Relaxed structures: MnFeAl4

Films of MnFeAl4 with (101) faces were cut to different thicknesses. Each has the bulk's composition, and bare surfaces. The in-plane lattice was held at the bulk's, and all atoms relaxed.

The (101) surface of MnFeAl4 (P4/mmm), 5.6 Å film, spin-polarized, relaxed in PBEsol (doubtful):
12
Lattice="9.0473 0 0 0 2.9908 0 0 0 17.7933" pbc="T T F"
Al 0.974 1.495 6.468
Al 5.266 0 6.569
Mn 8.041 0 7.26
Fe 3.503 1.495 7.443
Al 1.839 0 8.476
Al 6.338 1.495 8.516
Al 4.24 0 9.317
Al 8.789 1.495 9.277
Fe 2.577 1.495 10.351
Mn 7.086 0 10.534
Al 0.814 0 11.224
Al 5.105 1.495 11.325

The (101) surface of MnFeAl4 (P4/mmm), 8.5 Å film, spin-polarized, relaxed in PBEsol (doubtful):
18
Lattice="9.0473 0 0 0 2.9908 0 0 0 20.6162" pbc="T T F"
Al 5.209 0 6.547
Al 1.001 1.495 6.51
Mn 8.094 0 7.325
Fe 3.531 1.495 7.482
Al 6.339 1.495 8.435
Al 1.861 0 8.486
Al 8.798 1.495 9.295
Al 4.282 0 9.352
Mn 7.069 0 10.308
Fe 2.545 1.495 10.308
Al 0.808 0 11.264
Al 5.339 1.495 11.321
Al 3.229 0 12.131
Al 7.799 1.495 12.181
Fe 1.559 1.495 13.134
Mn 6.043 0 13.292
Al 8.929 0 14.069
Al 4.09 1.495 14.106

The (101) surface of MnFeAl4 (P4/mmm), 11.3 Å film, spin-polarized, relaxed in PBEsol (doubtful):
24
Lattice="9.0473 0 0 0 2.9908 0 0 0 23.4391" pbc="T T F"
Al 5.171 0 6.526
Al 1.031 1.495 6.543
Mn 8.103 0 7.306
Fe 3.518 1.495 7.488
Al 6.335 1.495 8.383
Al 1.879 0 8.537
Al 8.791 1.495 9.276
Al 4.313 0 9.357
Mn 7.061 0 10.251
Fe 2.602 1.495 10.351
Al 0.833 0 11.248
Al 5.338 1.495 11.317
Al 7.81 1.495 12.122
Al 3.268 0 12.191
Fe 1.499 1.495 13.088
Mn 6.087 0 13.188
Al 8.836 0 14.082
Al 4.357 1.495 14.163
Al 2.222 0 14.902
Al 6.814 1.495 15.056
Fe 0.583 1.495 15.951
Mn 5.046 0 16.133
Al 7.978 0 16.913
Al 3.07 1.495 16.896
